Relaxed structures: In3GaSe4

Biaxial strain was applied to In3GaSe4 in the (10-10) plane. Positive strain is tensile. The atoms and the rest of the lattice relaxed, so that the only stress is the imposed one.

In3GaSe4 (P3m1), relaxed in PBE+D3(BJ):
{"group": "P3m1", "cell": {"a": 3.965, "c": 16.477}, "sites": [["Ga", "1b", "1/3", "2/3", 0.9157], ["In", "1a", 0, 0, 0.4165], ["In", "1a", 0, 0, 0.5857], ["In", "1b", "1/3", "2/3", 0.0751], ["Se", "1b", "1/3", "2/3", 0.3363], ["Se", "1b", "1/3", "2/3", 0.6661], ["Se", "1c", "2/3", "1/3", 0.1553], ["Se", "1c", "2/3", "1/3", 0.8492]]}

In3GaSe4 (P3m1), -2% biaxial strain in the (10-10) plane, relaxed in PBE+D3(BJ):
{"group": "Cm", "cell": {"a": 6.944, "b": 3.886, "c": 16.148, "beta": 90.01}, "sites": [["Ga", "2a", 0.3285, 0, 0.9143], ["In", "2a", 0.0073, 0, 0.4153], ["In", "2a", 0.0081, 0, 0.5871], ["In", "2a", 0.3302, 0, 0.076], ["Se", "2a", 0.1593, 0.5, 0.158], ["Se", "2a", 0.1595, 0.5, 0.8466], ["Se", "2a", 0.3365, 0, 0.3335], ["Se", "2a", 0.3373, 0, 0.6691]]}

In3GaSe4 (P3m1), -1% biaxial strain in the (10-10) plane, relaxed in PBE+D3(BJ):
{"group": "Cm", "cell": {"a": 6.904, "b": 3.926, "c": 16.313, "beta": 90.01}, "sites": [["Ga", "2a", 0.332, 0, 0.915], ["In", "2a", 0.0027, 0, 0.4159], ["In", "2a", 0.0028, 0, 0.5864], ["In", "2a", 0.3328, 0, 0.0756], ["Se", "2a", 0.164, 0.5, 0.1567], ["Se", "2a", 0.1641, 0.5, 0.8479], ["Se", "2a", 0.3341, 0, 0.3349], ["Se", "2a", 0.3342, 0, 0.6677]]}

In3GaSe4 (P3m1), +1% biaxial strain in the (10-10) plane, relaxed in PBE+D3(BJ):
{"group": "Cm", "cell": {"a": 6.836, "b": 4.005, "c": 16.642, "beta": 90.02}, "sites": [["Ga", "2a", 0.1655, 0.5, 0.9165], ["In", "2a", 0.0024, 0, 0.417], ["In", "2a", 0.0025, 0, 0.585], ["In", "2a", 0.1664, 0.5, 0.0746], ["Se", "2a", 0.1671, 0.5, 0.3377], ["Se", "2a", 0.1673, 0.5, 0.6645], ["Se", "2a", 0.331, 0, 0.8507], ["Se", "2a", 0.3311, 0, 0.1539]]}

In3GaSe4 (P3m1), +2% biaxial strain in the (10-10) plane, relaxed in PBE+D3(BJ):
{"group": "Cm", "cell": {"a": 6.806, "b": 4.045, "c": 16.807, "beta": 90.03}, "sites": [["Ga", "2a", 0.1642, 0.5, 0.9172], ["In", "2a", 0.0047, 0, 0.4176], ["In", "2a", 0.0052, 0, 0.5843], ["In", "2a", 0.166, 0.5, 0.0741], ["Se", "2a", 0.1675, 0.5, 0.3393], ["Se", "2a", 0.1682, 0.5, 0.6628], ["Se", "2a", 0.3288, 0, 0.1524], ["Se", "2a", 0.3288, 0, 0.8522]]}

In3GaSe4 (P3m1), +2% biaxial strain in the (10-10) plane, other dimensions held, relaxed in PBE+D3(BJ):
{"group": "Cm", "cell": {"a": 6.868, "b": 4.045, "c": 16.807, "beta": 90.0}, "sites": [["Ga", "2a", 0.1651, 0.5, 0.9172], ["In", "2a", 0.0032, 0, 0.4175], ["In", "2a", 0.0033, 0, 0.5843], ["In", "2a", 0.1662, 0.5, 0.0743], ["Se", "2a", 0.1674, 0.5, 0.3397], ["Se", "2a", 0.1674, 0.5, 0.6623], ["Se", "2a", 0.3302, 0, 0.152], ["Se", "2a", 0.3305, 0, 0.8526]]}
